Tetragonal Zr4WGa3 from first principles

Zr4WGa3 was built from Zr4WZn3 (P4/mmm) by replacing Zn by Ga.

Our DFT code relaxed the cell in PBEsol, with our DFT code's soft PAW datasets, plane waves to 420 eV, Gaussian smearing of 0.1 eV. A copy was also relaxed with the hybrid HSE06 (our DFT code).

Computing times, on virtual CPUs of a shared AMD EPYC server
Method | k-points | One run
PBEsol (our DFT code) | 10×10×3 | 33 s on 1 CPU
r2SCAN (our DFT code) | 10×10×3 | 47 s on 1 CPU
OFR2 (VASP) | 10×10×3 | not given
HSE06 (our DFT code) | 8×8×3 | 57 s on 4 CPUs
One run is the wall time to compute the 8-atom cell from scratch, at fixed geometry with those k-points, plus any analysis of its bands, orbitals and charges, which differs between methods.

The resistivity is only the part that phonons cause in a perfect, ordered crystal, by the Boltzmann equation with harmonic phonons and no thermal expansion. In tests, half of 74 compounds measured 1.1 to 2 times r2SCAN's value, or 1.2 to 2.1 times PBEsol's, in part from their defects. A quarter measured more, carbides often several times as much, and a few about a third less than was computed. Spin-orbit coupling is left out, and can matter with W: in tests with Ta, W, Re, Ir and Pt, leaving it out put the resistivity 4 to 36% low. The mean over directions is the inverse of the mean conductivity, and is near a polycrystal's value. HSE06 tends to make a metal's bands too wide and its moments too large, so a GGA is often nearer to measurement.

data_Zr4WGa3
_symmetry_space_group_name_H-M 'P4/mmm'
_symmetry_Int_Tables_number 123
_cell_length_a 3.471
_cell_length_b 3.471
_cell_length_c 12.106
_cell_angle_alpha 90
_cell_angle_beta 90
_cell_angle_gamma 90
loop_
_atom_site_label
_atom_site_fract_x
_atom_site_fract_y
_atom_site_fract_z
Ga1 0.5 0.5 0.5
Ga2 0.5 0.5 0.25
Zr1 0 0 0.1271
Zr2 0 0 0.3794
W1 0.5 0.5 0

Property | PBEsol | HSE06
Formation energy (eV/atom) | −0.396 | −0.392
Volume per atom (Å³) | 18.23 | 18.73
Resistivity from phonons at 300 K (mean over directions), in μΩ cm | 64.0 | n/a
Bulk modulus (GPa) | 132 | n/a

It has no band gap in PBEsol, and the states at the Fermi level are mainly Zr d. It has none in HSE06 either.

At 0 K, PBEsol finds no imaginary vibration in a supercell of 256 atoms, though the machine-learned potential PET-OMat-S finds it unstable against strain.